Relaxed structures: Nb2WMo3

Films of Nb2WMo3 with (010) faces were cut to different thicknesses. Each has the bulk's composition, and bare surfaces. Indices refer to the conventional cell of the ordered crystal (Cmm2). The in-plane lattice was held at the bulk's, and all atoms relaxed.

The (010) surface of Nb2WMo3 (Cmm2), 4.5 Å film, relaxed in PBEsol (GPAW):
12
Lattice="3.1661 0 0 0 13.491 0 0 0 15.2519" pbc="T T F"
Nb 0 11.259 6.445
Nb 1.583 13.468 6.447
W 0 2.167 6.625
Mo 1.583 9.097 6.649
Mo 1.583 4.446 6.675
Mo 0 6.781 6.69
W 1.583 2.167 8.627
Mo 0 4.446 8.577
Mo 1.583 6.781 8.562
Mo 0 9.097 8.603
Nb 1.583 11.259 8.807
Nb 0 13.468 8.805

The (010) surface of Nb2WMo3 (Cmm2), 6.8 Å film, relaxed in PBEsol (GPAW):
18
Lattice="3.1661 0 0 0 13.491 0 0 0 17.5039" pbc="T T F"
Nb 0 11.128 6.45
Nb 1.583 0.081 6.459
W 0 2.336 6.59
Mo 1.583 4.509 6.626
Mo 0 6.747 6.643
Mo 1.583 8.925 6.584
Nb 0 0.016 8.752
W 1.583 2.28 8.752
Mo 0 4.512 8.752
Mo 1.583 6.755 8.752
Mo 0 8.973 8.752
Nb 1.583 11.197 8.752
W 0 2.336 10.914
Mo 1.583 4.509 10.878
Mo 0 6.747 10.861
Mo 1.583 8.925 10.92
Nb 1.583 0.081 11.045
Nb 0 11.128 11.054

The (010) surface of Nb2WMo3 (Cmm2), 9.0 Å film, relaxed in PBEsol (GPAW):
24
Lattice="3.1661 0 0 0 13.491 0 0 0 19.7558" pbc="T T F"
Nb 1.583 0.105 6.443
Nb 0 11.117 6.446
W 0 2.34 6.593
Mo 1.583 4.511 6.634
Mo 1.583 8.916 6.594
Mo 0 6.739 6.656
Nb 0 0.034 8.717
Mo 0 8.949 8.749
Nb 1.583 11.187 8.717
W 1.583 2.299 8.752
Mo 0 4.516 8.767
Mo 1.583 6.742 8.769
Nb 1.583 0.034 11.039
W 0 2.299 11.004
Mo 1.583 4.516 10.988
Mo 0 6.742 10.986
Mo 1.583 8.949 11.007
Nb 0 11.187 11.039
Mo 0 4.511 13.121
Mo 1.583 6.739 13.1
W 1.583 2.34 13.163
Mo 0 8.916 13.162
Nb 0 0.105 13.313
Nb 1.583 11.117 13.31
